Relaxed structures: Hf3ZrRu4

One point defect at a time was put into Hf3ZrRu4: Zr-on-Ru antisite (next to 4 Hf and 4 Zr); Ru vacancy (next to 6 Hf and 2 Zr); H interstitial. The perfect cell has 32 atoms. Its lattice was held, and the atoms relaxed.

A neutral Zr-on-Ru antisite (next to 4 Hf and 4 Zr) in Hf3ZrRu4 (Pmmm), 32-atom cell, relaxed in r2SCAN:
{"group": "Fmmm", "cell": {"a": 9.145, "b": 12.97, "c": 18.297}, "sites": [["Hf", "16k", 0.25, 0.1243, 0.25], ["Hf", "16m", 0, 0.1238, 0.1262], ["Hf", "16m", 0, 0.1279, 0.3718], ["Ru", "4a", 0, 0, 0], ["Ru", "8c", 0, 0.25, 0.25], ["Ru", "8h", 0, 0.2493, 0], ["Ru", "8i", 0, 0, 0.25], ["Ru", "16j", 0.25, 0.25, 0.127], ["Ru", "16n", 0.2483, 0, 0.1268], ["Zr", "4b", 0, 0, 0.5], ["Zr", "16o", 0.2441, 0.1264, 0]]}

A neutral Zr-on-Ru antisite (next to 4 Hf and 4 Zr) in Hf3ZrRu4 (Pmmm), 32-atom cell, relaxed in PBEsol:
{"group": "Fmmm", "cell": {"a": 9.081, "b": 12.879, "c": 18.168}, "sites": [["Hf", "16k", 0.25, 0.1244, 0.25], ["Hf", "16m", 0, 0.1239, 0.1261], ["Hf", "16m", 0, 0.1277, 0.372], ["Ru", "4a", 0, 0, 0], ["Ru", "8c", 0, 0.25, 0.25], ["Ru", "8h", 0, 0.2492, 0], ["Ru", "8i", 0, 0, 0.25], ["Ru", "16j", 0.25, 0.25, 0.1269], ["Ru", "16n", 0.2482, 0, 0.1267], ["Zr", "4b", 0, 0, 0.5], ["Zr", "16o", 0.2444, 0.1263, 0]]}

A neutral Ru vacancy (next to 6 Hf and 2 Zr) in Hf3ZrRu4 (Pmmm), 32-atom cell, relaxed in r2SCAN:
{"group": "Fmm2", "cell": {"a": 9.145, "b": 12.97, "c": 18.297}, "sites": [["Hf", "8c", 0, 0.1227, 0.1226], ["Hf", "8c", 0, 0.1252, 0.6248], ["Hf", "16e", 0.2463, 0.123, 0.0006], ["Hf", "16e", 0.2498, 0.125, 0.7495], ["Ru", "4a", 0, 0, 0.2482], ["Ru", "4a", 0, 0, 0.5006], ["Ru", "4a", 0, 0, 0.7501], ["Ru", "8b", 0.25, 0.25, 0.1248], ["Ru", "8b", 0.25, 0.25, 0.3751], ["Ru", "8c", 0, 0.2483, 0.5008], ["Ru", "8c", 0, 0.2499, 0.2492], ["Ru", "8d", 0.2488, 0, 0.6252], ["Ru", "8d", 0.2488, 0, 0.3747], ["Zr", "8c", 0, 0.1224, 0.8778], ["Zr", "8c", 0, 0.1253, 0.3751]]}

A neutral Ru vacancy (next to 6 Hf and 2 Zr) in Hf3ZrRu4 (Pmmm), 32-atom cell, relaxed in PBEsol:
{"group": "Fmm2", "cell": {"a": 9.081, "b": 12.879, "c": 18.168}, "sites": [["Hf", "8c", 0, 0.1228, 0.1227], ["Hf", "8c", 0, 0.1252, 0.6248], ["Hf", "16e", 0.2462, 0.1231, 0.0005], ["Hf", "16e", 0.2498, 0.125, 0.7496], ["Ru", "4a", 0, 0, 0.2484], ["Ru", "4a", 0, 0, 0.5005], ["Ru", "4a", 0, 0, 0.7502], ["Ru", "8b", 0.25, 0.25, 0.1248], ["Ru", "8b", 0.25, 0.25, 0.3751], ["Ru", "8c", 0, 0.2481, 0.5007], ["Ru", "8c", 0, 0.2499, 0.2493], ["Ru", "8d", 0.2487, 0, 0.6252], ["Ru", "8d", 0.2488, 0, 0.3747], ["Zr", "8c", 0, 0.1225, 0.8777], ["Zr", "8c", 0, 0.1253, 0.3752]]}

A neutral H interstitial in Hf3ZrRu4 (Pmmm), 32-atom cell, relaxed in r2SCAN:
33
Lattice="-6.485 -4.5727 0 6.485 -4.5727 0 0 4.5727 9.1484" pbc="T T T"
Ru -1.617 -6.881 0.019
Ru 1.621 -6.884 0.018
Hf -3.236 -4.594 0.004
Hf 0.004 -4.593 0.016
Hf 3.239 -4.593 0.016
Ru -1.626 -2.308 0.019
Ru 1.621 -2.313 0.014
Hf -0.007 -0.022 0.004
Ru 1.621 -0.09 2.216
Hf -0.021 -6.861 2.28
Ru -1.625 -4.598 2.286
Ru 1.621 -4.597 2.294
Hf -3.221 -2.288 2.28
Hf -0.003 -2.319 2.29
Hf 3.246 -2.319 2.29
Ru -1.618 -0.025 2.286
H -4.864 -3.432 3.426
Zr -0.004 -4.574 4.598
Ru -1.625 -2.298 4.594
Ru 1.621 -2.3 4.586
Ru 4.867 -2.298 4.594
Zr -3.238 -0.002 4.598
Zr -0.018 -0.032 4.607
Zr 3.26 -0.032 4.607
Ru -4.864 -2.231 4.668
Hf -3.236 -2.301 6.9
Hf 0.004 -2.302 6.89
Hf 3.239 -2.302 6.89
Ru -4.864 -0.01 6.898
Ru -1.617 -0.014 6.894
Ru 1.621 -0.012 6.897
Ru 4.859 -0.014 6.894
Hf -0.006 2.272 6.9

A neutral H interstitial in Hf3ZrRu4 (Pmmm), 32-atom cell, relaxed in PBEsol:
33
Lattice="-6.4393 -4.5406 0 6.4393 -4.5406 0 0 4.5406 9.0842" pbc="T T T"
Ru -1.605 -6.833 0.018
Ru 1.61 -6.836 0.017
Hf -3.212 -4.562 0.002
Hf 0.004 -4.562 0.016
Hf 3.216 -4.562 0.016
Ru -1.615 -2.292 0.018
Ru 1.61 -2.298 0.012
Hf -0.008 -0.021 0.002
Ru 1.61 -0.097 2.193
Hf -0.017 -6.816 2.269
Ru -1.614 -4.566 2.271
Ru 1.61 -4.564 2.28
Hf -3.203 -2.276 2.269
Hf -0.006 -2.304 2.275
Hf 3.225 -2.304 2.275
Ru -1.606 -0.025 2.271
H -4.829 -3.419 3.415
Zr -0.007 -4.54 4.566
Ru -1.614 -2.281 4.562
Ru 1.61 -2.283 4.553
Ru 4.834 -2.281 4.562
Ru -4.829 -2.205 4.643
Zr -3.213 0 4.566
Zr -0.014 -0.028 4.571
Zr 3.233 -0.028 4.571
Hf 0.004 -2.284 6.839
Hf 3.216 -2.284 6.839
Ru -4.829 -0.007 6.848
Ru -1.605 -0.013 6.844
Ru 1.61 -0.011 6.847
Ru 4.825 -0.013 6.844
Hf -3.212 -2.284 6.851
Hf -0.007 2.256 6.851
